Orthorhombic Sr4Tm2Fe7O15 from first principles

The starting structure is that of Ba4Y2Cu7O15 (Cmmm), with Y replaced by Tm, Cu replaced by Fe, and Ba replaced by Sr.

Method
VASP relaxed the atoms and the lattice in PBE+U, with PBE PAW potentials (O, Fe_pv, Sr_sv, Tm_3), a 520 eV cutoff, Gaussian smearing of 0.05 eV, U = 5.3 eV on Fe d and 6×6×6 k-points along the computed cell's own vectors. The spins are collinear and spin–orbit coupling is left out, so no moment has an orbital part. An atom's moment is the part within a sphere round it, so the atoms' moments needn't add up to the cell's. In a test, such moments on V to Ni lay typically 0.2 to 0.4 μB from measured ordered moments. In a test, a search of spin orders like the one below ended with antiparallel spins for three in four known antiferromagnets, and with parallel ones for seven in eight ferromagnets.

Computing times, on virtual CPUs of a shared Intel Xeon server
Method | k-points | Work | Runs | Total CPU time
PBE+U (VASP) | 6×6×6 | 1 cell of 28 atoms, relaxed | 6 | 49 h
A total includes any relaxation, mostly from another method's geometry, and further runs for band edges, spin states, other properties or references, whose cells and meshes can differ.

A machine-learned potential finds that the relaxed structure, once disturbed, distorts and gains about 9 meV per atom or more. The 4f electrons of Tm are frozen in the core, as in Tm³⁺, so no computed moment includes theirs. By Hund's rules the free ion has 7 μB, from spin and orbit together, and a crystal's field can lower that. The PBE+U formation energy is against the pure elements, each relaxed by the same method but with no U on Fe. It includes the fitted corrections of Wang et al. (2021) that the Materials Project uses: −0.687 eV for each O and −2.256 eV for each Fe. In a test on known compounds, such values lay typically 0.05 eV per atom from measured enthalpies, and over 0.18 in one case of ten. It doesn't show whether the crystal is stable against other compounds.

Structure
The crystal is orthorhombic, Cmmm (No. 65), with a = 4.008 Å, b = 50.194 Å, c = 3.798 Å. These and the sites are of the conventional cell, and the computed one has 28 atoms.

Element | Site | Position | Spin moment in PBE+U, without the 4f electrons of Tm (μB)
O | 4i | 0, 0.4134, 0 | 0.14
O | 4i | 0, 0.2702, 0 | 0.14
O | 4j | 0, 0.0877, 1/2 | 0.15
O | 4i | 0, 0.0402, 0 | 0.14
O | 4i | 0, 0.1896, 0 | 0.13
O | 4j | 0, 0.1414, 1/2 | 0.14
O | 4i | 0, 0.3569, 0 | 0.13
O | 2b | 0, 1/2, 0 | 0.10
Fe | 4i | 0, 0.0804, 0 | 4.10
Fe | 4i | 0, 0.1490, 0 | 4.07
Fe | 2a | 0, 0, 0 | 3.74
Fe | 4i | 0, 0.2292, 0 | 3.74
Sr | 4j | 0, 0.3106, 1/2 | 0.00
Sr | 4j | 0, 0.4588, 1/2 | −0.01
Tm | 4j | 0, 0.3850, 1/2 | −0.01

Results
Net spin moment of the 28-atom cell, without the 4f electrons of Tm: PBE+U gives 30.00 μB
Formation energy: PBE+U gives −2.384 eV/atom
Volume: PBE+U gives 13.64 Å³ per atom

In PBE+U the state given has parallel spins, and a gap at the computed k-points. Its spins started with sizes of 5 μB on Fe. The crystal was first relaxed from a start with parallel spins, and two other patterns of signs were then tried at that geometry. The first state is the one given. The nearest other had antiparallel spins that don't cancel, with a net moment of 4.39 μB for this cell, and lay 28 meV per atom of Fe above it. An order that wasn't tried may lie lower. The relaxation kept the symmetry of the atoms and their starting spins. Any distortions of under 0.02 Å were then averaged out.